Hexagonal Eu4OBr6 from first principles

The starting structure is Materials Project mp-559031.

VASP relaxed the atoms and the lattice in PBE+U, with PBE PAW potentials (O, Br, Eu), a 520 eV cutoff, Gaussian smearing of 0.05 eV, U = 6 eV on Eu f and 3×3×3 k-points along the computed cell's own vectors. The spins are collinear and spin–orbit coupling is left out, so no moment has an orbital part. An atom's moment is the part within a sphere round it, so the atoms' moments needn't add up to the cell's. In a test, a search of spin orders like the one below ended with antiparallel spins for three in four known antiferromagnets, and with parallel ones for seven in eight ferromagnets.

Computing times, on virtual CPUs of a shared Intel Xeon server
Method | k-points | Work | Runs | Total CPU time
PBE+U (VASP) | 3×3×3 | 1 cell of 22 atoms, relaxed | 4 | 28 h
A total includes any relaxation, mostly from another method's geometry, and further runs for band edges, spin states, other properties or references, whose cells and meshes can differ.

The PBE+U formation energy is against the pure elements, each relaxed by the same method. It includes the fitted corrections of Wang et al. (2021) that the Materials Project uses: −0.687 eV for each O and −0.534 eV for each Br. In a test on known compounds, such values lay typically 0.05 eV per atom from measured enthalpies, and over 0.18 in one case of ten. It doesn't show whether the crystal is stable against other compounds.

The crystal is hexagonal, P63mc (No. 186), with a = 9.962 Å, c = 7.624 Å. These and the sites are of the conventional cell, and the computed one has 22 atoms.

Element | Site | Position | Spin moment in PBE+U (μB)
O | 2b | 1/3, 2/3, 0.1010 | −0.08
Br | 6c | 0.5348, 0.0696, 0.2064 | −0.02
Br | 6c | 0.1401, 0.2803, 0.3842 | −0.02
Eu | 6c | 0.2009, 0.4019, 0.0006 | 6.74
Eu | 2b | 1/3, 2/3, 0.4145 | 6.74

Net spin moment of the 22-atom cell: PBE+U gives 56.00 μB
Formation energy: PBE+U gives −2.611 eV/atom
Volume: PBE+U gives 29.78 Å³ per atom

In PBE+U the state given has parallel spins, and a gap at the computed k-points. Its spins started with sizes of 7 μB on Eu. The crystal was first relaxed from a start with parallel spins, and two other patterns of signs were then tried at that geometry. The first state is the one given. The nearest other had antiparallel spins that cancel, and lay within 1 meV per atom of Eu of it, above or below. So small a difference leaves the true order open. The relaxation kept the symmetry of the atoms and their starting spins. Any distortions of under 0.02 Å were then averaged out.

The measured lattice constant a is 9.8204 Å (Schleid et al., 1987; one of 2 reports), while PBE+U gives 9.962 Å. The measured lattice constant c is 7.4969 Å (Schleid et al., 1987; one of 2 reports), while PBE+U gives 7.624 Å.